Relaxed structures: Y6GaSn2

Films of Y6GaSn2 with (10-10) faces were cut to different thicknesses. Each has the bulk's composition, and bare surfaces. Indices refer to the conventional cell of the ordered crystal (P-62m). The in-plane lattice was held at the bulk's, and all atoms relaxed.

Y6GaSn2 (P-62m), relaxed in PBEsol:
{"group": "P-62m", "cell": {"a": 8.186, "c": 4.215}, "sites": [["Ga", "1a", 0, 0, 0], ["Sn", "2d", "1/3", "2/3", 0.5], ["Y", "3f", 0, 0.4002, 0], ["Y", "3g", 0, 0.745, 0.5]]}

The (10-10) surface of Y6GaSn2 (P-62m), 7.1 Å film, relaxed in r2SCAN:
9
Lattice="8.2635 0 0 0 4.321 0 0 0 18.6751" pbc="T T F"
Y 2.078 0 6.639
Sn 0.017 2.16 7.114
Y 5.209 2.16 7.466
Ga 4.392 0 9.338
Y 7.623 0 9.338
Y 2.3 2.16 9.338
Y 5.209 2.16 11.209
Sn 0.017 2.16 11.561
Y 2.078 0 12.036

The (10-10) surface of Y6GaSn2 (P-62m), 7.1 Å film, relaxed in PBEsol:
9
Lattice="8.186 0 0 0 4.2153 0 0 0 18.6751" pbc="T T F"
Y 2.118 0 6.649
Sn 0.015 2.108 7.115
Y 5.156 2.108 7.478
Ga 4.321 0 9.338
Y 7.501 0 9.338
Y 2.251 2.108 9.338
Y 5.156 2.108 11.197
Sn 0.015 2.108 11.56
Y 2.118 0 12.026

The (10-10) surface of Y6GaSn2 (P-62m), 14.2 Å film, relaxed in r2SCAN:
18
Lattice="8.2635 0 0 0 4.321 0 0 0 25.7658" pbc="T T F"
Y 1.857 0 6.669
Y 5.048 2.16 7.328
Sn 8.077 2.16 7.293
Ga 4.3 0 9.237
Y 2.232 2.16 9.324
Y 7.576 0 9.495
Y 5.324 2.16 11.01
Sn 0.167 2.16 11.783
Y 2.605 0 12.205
Y 6.737 0 13.561
Sn 4.299 2.16 13.983
Y 1.192 2.16 14.756
Y 3.444 0 16.271
Y 6.363 2.16 16.442
Ga 0.168 0 16.529
Y 0.916 2.16 18.438
Sn 3.946 2.16 18.473
Y 5.988 0 19.096

The (10-10) surface of Y6GaSn2 (P-62m), 14.2 Å film, relaxed in PBEsol:
18
Lattice="8.186 0 0 0 4.2153 0 0 0 25.7658" pbc="T T F"
Y 1.956 0 6.734
Y 5.037 2.108 7.331
Sn 8.055 2.108 7.308
Ga 4.238 0 9.194
Y 2.192 2.108 9.389
Y 7.48 0 9.503
Y 5.23 2.108 11
Sn 0.121 2.108 11.798
Y 2.528 0 12.238
Y 6.621 0 13.528
Sn 4.214 2.108 13.968
Y 1.137 2.108 14.766
Y 3.387 0 16.263
Y 6.285 2.108 16.377
Ga 0.145 0 16.572
Y 0.944 2.108 18.435
Sn 3.962 2.108 18.458
Y 6.049 0 19.031

The (10-10) surface of Y6GaSn2 (P-62m), 21.3 Å film, relaxed in r2SCAN:
27
Lattice="8.2635 0 0 0 4.321 0 0 0 32.8564" pbc="T T F"
Y 1.814 0 6.616
Sn 8.033 2.16 7.236
Y 5.005 2.16 7.295
Ga 4.25 0 9.203
Y 2.184 2.16 9.276
Y 7.514 0 9.441
Y 5.255 2.16 11.006
Sn 0.114 2.16 11.711
Y 2.578 0 12.14
Y 6.706 0 13.551
Sn 4.238 2.16 14.014
Y 1.17 2.16 14.627
Ga 0.083 0 16.428
Y 3.391 0 16.428
Y 6.23 2.16 16.428
Y 1.17 2.16 18.23
Sn 4.238 2.16 18.843
Y 6.706 0 19.306
Y 2.578 0 20.716
Sn 0.114 2.16 21.146
Y 5.255 2.16 21.851
Y 7.514 0 23.415
Y 2.184 2.16 23.58
Ga 4.25 0 23.653
Y 5.005 2.16 25.562
Sn 8.033 2.16 25.62
Y 1.814 0 26.24

The (10-10) surface of Y6GaSn2 (P-62m), 21.3 Å film, relaxed in PBEsol:
27
Lattice="8.186 0 0 0 4.2153 0 0 0 32.8564" pbc="T T F"
Y 1.92 0 6.719
Y 4.999 2.108 7.339
Sn 8.018 2.108 7.291
Ga 4.196 0 9.204
Y 2.153 2.108 9.377
Y 7.427 0 9.484
Y 5.18 2.108 11.031
Sn 0.084 2.108 11.762
Y 2.523 0 12.216
Y 6.607 0 13.569
Sn 4.179 2.108 14.03
Y 1.137 2.108 14.662
Ga 0.051 0 16.428
Y 3.375 0 16.428
Y 6.15 2.108 16.428
Y 1.137 2.108 18.195
Sn 4.179 2.108 18.827
Y 6.607 0 19.288
Y 2.523 0 20.641
Sn 0.084 2.108 21.094
Y 5.18 2.108 21.826
Y 7.427 0 23.373
Y 2.153 2.108 23.479
Ga 4.196 0 23.652
Y 4.999 2.108 25.517
Sn 8.018 2.108 25.565
Y 1.92 0 26.138
